Relaxed structures: TaNbN2

In TaNbN2, every Ta atom was replaced by V or Hf. Each began in the structure of TaNbN2, and the atoms and the lattice relaxed within its symmetry.

HfNbN2 (P3m1), unstable to distortion according to a learned potential, relaxed in PBE (GPAW) (doubtful):
{"group": "P3m1", "cell": {"a": 3.32, "c": 5.909}, "sites": [["Hf", "1c", "2/3", "1/3", 0.0148], ["N", "1a", 0, 0, 0.866], ["N", "1c", "2/3", "1/3", 0.3672], ["Nb", "1a", 0, 0, 0.5221]]}

HfNbN2 (P3m1), held on the lattice of TaNbN2, relaxed in PBE (GPAW):
{"group": "P3m1", "cell": {"a": 3.167, "c": 6.057}, "sites": [["Hf", "1c", "2/3", "1/3", 0.0232], ["N", "1a", 0, 0, 0.8561], ["N", "1c", "2/3", "1/3", 0.3623], ["Nb", "1a", 0, 0, 0.5284]]}
